Relaxed structures: GaAl2N3

Hydrostatic pressure was applied to GaAl2N3. The atoms and the lattice relaxed at each pressure.

GaAl2N3 (C222), at 2.5 GPa, relaxed in r2SCAN (VASP):
{"group": "C222", "cell": {"a": 4.398, "b": 13.19, "c": 4.391}, "sites": [["Al", "2b", 0, 0.5, 0], ["Al", "2d", 0, 0, 0.5], ["Al", "4h", 0, 0.3345, 0.5], ["Ga", "4g", 0, 0.1659, 0], ["N", "4k", 0.25, 0.25, 0.7369], ["N", "8l", 0.2438, 0.4191, 0.2553]]}

GaAl2N3 (C222), at 2.5 GPa, relaxed in PBEsol (VASP):
{"group": "C222", "cell": {"a": 4.401, "b": 13.2, "c": 4.394}, "sites": [["Al", "2b", 0, 0.5, 0], ["Al", "2d", 0, 0, 0.5], ["Al", "4h", 0, 0.3344, 0.5], ["Ga", "4g", 0, 0.1659, 0], ["N", "4k", 0.25, 0.25, 0.7387], ["N", "8l", 0.2445, 0.4188, 0.2548]]}

GaAl2N3 (C222), at 5 GPa, relaxed in r2SCAN (VASP):
{"group": "C222", "cell": {"a": 4.382, "b": 13.141, "c": 4.374}, "sites": [["Al", "2b", 0, 0.5, 0], ["Al", "2d", 0, 0, 0.5], ["Al", "4h", 0, 0.3345, 0.5], ["Ga", "4g", 0, 0.1659, 0], ["N", "4k", 0.25, 0.25, 0.7369], ["N", "8l", 0.2438, 0.4191, 0.2553]]}

GaAl2N3 (C222), at 5 GPa, relaxed in PBEsol (VASP):
{"group": "C222", "cell": {"a": 4.384, "b": 13.148, "c": 4.377}, "sites": [["Al", "2b", 0, 0.5, 0], ["Al", "2d", 0, 0, 0.5], ["Al", "4h", 0, 0.3344, 0.5], ["Ga", "4g", 0, 0.1659, 0], ["N", "4k", 0.25, 0.25, 0.7387], ["N", "8l", 0.2445, 0.4188, 0.2548]]}

GaAl2N3 (C222), at 7.5 GPa, relaxed in r2SCAN (VASP):
{"group": "C222", "cell": {"a": 4.366, "b": 13.095, "c": 4.358}, "sites": [["Al", "2b", 0, 0.5, 0], ["Al", "2d", 0, 0, 0.5], ["Al", "4h", 0, 0.3345, 0.5], ["Ga", "4g", 0, 0.1659, 0], ["N", "4k", 0.25, 0.25, 0.7369], ["N", "8l", 0.2438, 0.4191, 0.2553]]}

GaAl2N3 (C222), at 7.5 GPa, relaxed in PBEsol (VASP):
{"group": "C222", "cell": {"a": 4.368, "b": 13.099, "c": 4.36}, "sites": [["Al", "2b", 0, 0.5, 0], ["Al", "2d", 0, 0, 0.5], ["Al", "4h", 0, 0.3344, 0.5], ["Ga", "4g", 0, 0.1659, 0], ["N", "4k", 0.25, 0.25, 0.7387], ["N", "8l", 0.2445, 0.4188, 0.2548]]}
